Relaxed structures from a DFT study of Sn on S's site in CdS (P63mc)

They can include metastable forms and reference structures, such as a clean host or a free molecule. Learned potentials proposed many of the starting structures, and made any amorphous part.

A periodic cell (Cd24S23Sn, charge -1, net moment 1 μB), relaxed in DD-RSH-CAM:
48
Lattice="8.2872 0 -6.7361 -4.1436 7.1769 -6.7361 4.1436 7.1769 6.7361" pbc="T T T"
Cd 4.171 4.839 -10.118
Cd 6.244 8.146 -9.965
Cd 1.99 8.337 -9.85
S 4.165 4.779 -7.578
S 6.264 8.321 -7.43
S 2.012 8.362 -7.349
Cd 4.168 9.583 -6.806
Cd 2.086 5.923 -6.725
Cd 6.247 5.912 -6.66
Cd -0.103 9.555 -6.62
Sn 8.339 2.398 -4.267
S -2.004 5.847 -4.293
S 4.181 2.381 -4.245
S 2.141 5.967 -4.201
S 6.122 6.113 -4.153
S 4.125 9.606 -4.232
S 8.293 9.626 -4.212
S -0.025 9.527 -4.104
S 6.2 13.172 -4.148
Cd 0.074 4.74 -3.488
Cd 2.095 8.371 -3.399
Cd 6.205 8.488 -3.377
Cd 4.12 11.969 -3.4
Cd 4.177 4.738 -3.34
Cd 8.159 4.903 -3.265
S 2.141 1.169 -1.002
S -0.015 4.857 -0.988
S 10.353 8.358 -0.965
S 2.082 8.364 -0.853
S 4.144 11.96 -0.858
S 4.117 4.748 -0.803
S 6.234 8.373 -0.836
S -0.025 11.978 -0.834
S 8.301 4.855 -0.71
Cd 0.046 2.421 -0.212
Cd 4.15 9.565 -0.06
Cd 2.059 13.195 -0.073
Cd 2.024 5.957 -0.02
Cd 6.173 5.974 0.005
Cd 8.345 9.547 -0.047
Cd 0.034 9.592 -0.009
Cd 10.383 6.057 0.053
S 6.157 5.931 2.533
S 2.023 5.996 2.505
S 4.175 9.527 2.462
Cd 6.26 8.344 3.233
Cd 2.07 8.379 3.263
Cd 4.054 4.769 3.364

A periodic cell (Cd24S23Sn, charge -2), relaxed in DD-RSH-CAM:
48
Lattice="8.2872 0 -6.7361 -4.1436 7.1769 -6.7361 4.1436 7.1769 6.7361" pbc="T T T"
Cd 4.188 4.898 -10.096
Cd 1.974 8.342 -10.002
S 4.172 4.778 -7.555
S 1.965 8.333 -7.421
S 6.274 8.303 -7.408
Cd 4.126 9.553 -6.913
Cd -2.101 6.024 -6.765
Cd 2.075 5.931 -6.744
Cd 6.265 5.902 -6.629
Cd -0.109 9.531 -6.631
Cd 6.226 13.224 -6.63
S 4.044 2.369 -4.259
S -1.998 5.936 -4.255
S 4.156 9.564 -4.297
Sn 8.286 2.382 -4.188
S 2.182 5.942 -4.211
S 8.287 9.675 -4.207
S 6.213 6.059 -4.12
S 0.114 9.551 -4.124
S 6.153 13.079 -4.119
Cd 0.073 4.797 -3.483
Cd 4.238 4.703 -3.358
Cd 2.171 8.333 -3.403
Cd 6.221 8.454 -3.413
Cd 4.076 11.898 -3.397
Cd 8.365 4.883 -3.274
Cd -1.986 8.332 -3.245
S 2.085 1.171 -0.964
S -0.014 4.833 -0.982
S 10.304 8.332 -0.962
S 2.072 8.358 -0.858
S 6.202 8.369 -0.862
S 4.119 4.734 -0.817
S 4.116 11.948 -0.849
S -0.035 11.983 -0.825
S 8.296 4.856 -0.695
Cd -0.024 2.404 -0.108
Cd 2.026 5.936 -0.038
Cd 6.169 5.971 -0.006
Cd 8.314 9.539 -0.034
Cd 0.021 9.593 -0.003
Cd 4.135 9.556 -0.049
S 6.154 5.929 2.527
S 2.126 6.101 2.471
S 4.151 9.584 2.467
Cd 6.177 8.324 3.275
Cd 2.057 8.454 3.279
Cd 4.057 4.765 3.367

A periodic cell (Cd24S23Sn, charge +3, net moment 1 μB), relaxed in HSE06:
48
Lattice="8.2872 0 -6.7361 -4.1436 7.1769 -6.7361 4.1436 7.1769 6.7361" pbc="T T T"
Cd 4.251 4.904 -10.11
S 4.212 4.9 -7.569
S 2.172 8.331 -7.6
S 6.324 8.382 -7.5
Cd 2.082 5.917 -6.715
Cd 6.333 5.995 -6.724
Cd 0.091 9.499 -6.726
Cd 4.263 9.542 -6.694
Cd 6.305 13.137 -6.722
Cd 8.319 2.407 -6.59
Cd -1.985 5.878 -6.648
S 6.34 5.927 -4.18
S 2.064 6.013 -4.203
S 0.052 9.579 -4.213
S 4.175 9.564 -4.173
S -1.944 5.988 -4.145
S 8.316 9.635 -4.095
S 6.287 13.303 -4.132
S 8.315 2.321 -4.048
Sn 6.084 1.38 -3.369
Cd 6.246 8.346 -3.446
Cd 0.065 4.756 -3.267
Cd 8.397 4.766 -3.252
Cd 4.176 5.256 -3.251
Cd -1.937 8.334 -3.276
Cd 2.084 8.41 -3.308
Cd 0.032 11.897 -3.302
Cd 4.254 11.932 -3.328
S 10.501 8.335 -0.859
S 0.067 4.732 -0.759
S 4.127 4.7 -0.844
S 2.132 8.334 -0.783
S 6.287 8.28 -0.826
S 0.078 11.945 -0.784
S 4.2 11.914 -0.822
S 8.361 4.763 -0.735
Cd 8.415 9.657 -0.746
S 2.099 1.139 -0.619
Cd 6.196 5.819 -0.064
Cd 4.211 9.522 -0.032
Cd 2.094 5.96 0.061
Cd 0.102 9.561 0.079
Cd 7.776 8.171 1.695
S 6.317 6.011 2.539
S 4.17 9.586 2.514
S 2.145 5.943 2.583
Cd 2.091 8.35 3.293
Cd 5.624 8.11 3.795

A periodic cell (Cd24S23Sn, charge +3, net moment 1 μB), relaxed in DD-RSH-CAM:
48
Lattice="8.2872 0 -6.7361 -4.1436 7.1769 -6.7361 4.1436 7.1769 6.7361" pbc="T T T"
Cd 4.236 4.935 -10.119
S 4.209 4.913 -7.576
S 2.179 8.329 -7.612
S 6.33 8.384 -7.487
Cd 2.079 5.918 -6.712
Cd 6.336 5.993 -6.726
Cd 0.093 9.489 -6.721
Cd 4.263 9.538 -6.691
Cd 6.306 13.143 -6.726
Cd 8.314 2.404 -6.574
Cd -1.979 5.876 -6.645
S 6.341 5.917 -4.18
S 2.066 6.009 -4.2
S 0.059 9.578 -4.209
S 4.171 9.565 -4.169
S -1.941 5.991 -4.141
S 8.31 9.643 -4.065
S 6.275 13.343 -4.13
S 8.308 2.306 -4.027
Sn 6.053 1.416 -3.368
Cd 6.235 8.334 -3.449
Cd 0.064 4.751 -3.266
Cd 4.175 5.209 -3.271
Cd -1.927 8.336 -3.266
Cd 2.086 8.404 -3.298
Cd 0.045 11.897 -3.299
Cd 4.252 11.939 -3.337
Cd 8.401 4.762 -3.249
S 4.12 4.683 -0.853
S 10.506 8.336 -0.868
S 0.069 4.726 -0.756
S 2.132 8.332 -0.77
S 6.294 8.268 -0.824
Cd 8.416 9.664 -0.825
S 0.08 11.944 -0.775
S 4.2 11.911 -0.828
S 8.362 4.761 -0.73
S 2.095 1.138 -0.605
Cd 6.187 5.804 -0.069
Cd 4.22 9.519 -0.036
Cd 2.098 5.952 0.061
Cd 0.106 9.564 0.1
Cd 7.767 8.187 1.665
S 6.317 6.016 2.534
S 4.182 9.585 2.509
S 2.151 5.939 2.586
Cd 2.1 8.351 3.279
Cd 5.629 8.108 3.803

A periodic cell (Cd24S23Sn, charge +3, atomic moments summing to 0.6 μB), relaxed in r2SCAN+rVV10:
48
Lattice="8.2872 0 -6.7361 -4.1436 7.1769 -6.7361 4.1436 7.1769 6.7361" pbc="T T T"
Cd 4.235 4.925 -10.099
S 4.211 4.898 -7.554
S 2.186 8.325 -7.61
S 6.338 8.386 -7.491
Cd 2.069 5.91 -6.72
Cd 6.34 5.995 -6.73
Cd 0.106 9.48 -6.72
Cd 4.268 9.534 -6.689
Cd 6.3 13.148 -6.71
Cd 8.33 2.403 -6.575
S 6.364 5.904 -4.183
S 2.054 6.021 -4.208
S 0.051 9.593 -4.21
S 4.174 9.562 -4.165
S -1.948 5.987 -4.144
S 8.307 9.649 -4.081
S 6.284 13.349 -4.124
S 8.321 2.315 -4.033
Cd 6.244 8.324 -3.462
Sn 6.037 1.442 -3.378
Cd 4.263 11.947 -3.355
Cd 0.062 4.749 -3.272
Cd 4.177 5.231 -3.289
Cd -1.926 8.334 -3.266
Cd 2.078 8.415 -3.302
Cd 0.051 11.913 -3.289
Cd 8.431 4.758 -3.235
S 4.104 4.673 -0.871
S 10.519 8.336 -0.868
S 0.067 4.722 -0.766
S 2.131 8.325 -0.778
S 6.291 8.262 -0.84
S 0.069 11.944 -0.773
S 4.195 11.9 -0.841
S 8.359 4.763 -0.719
Cd 8.423 9.649 -0.723
S 2.107 1.127 -0.608
Cd 6.168 5.8 -0.083
Cd 4.221 9.506 -0.047
Cd 2.091 5.948 0.063
Cd 0.118 9.565 0.104
Cd 2.162 13.038 0.087
Cd 7.722 8.214 1.701
S 6.313 6.006 2.522
S 4.179 9.585 2.498
S 2.159 5.955 2.584
Cd 2.088 8.367 3.287
Cd 5.62 8.104 3.805
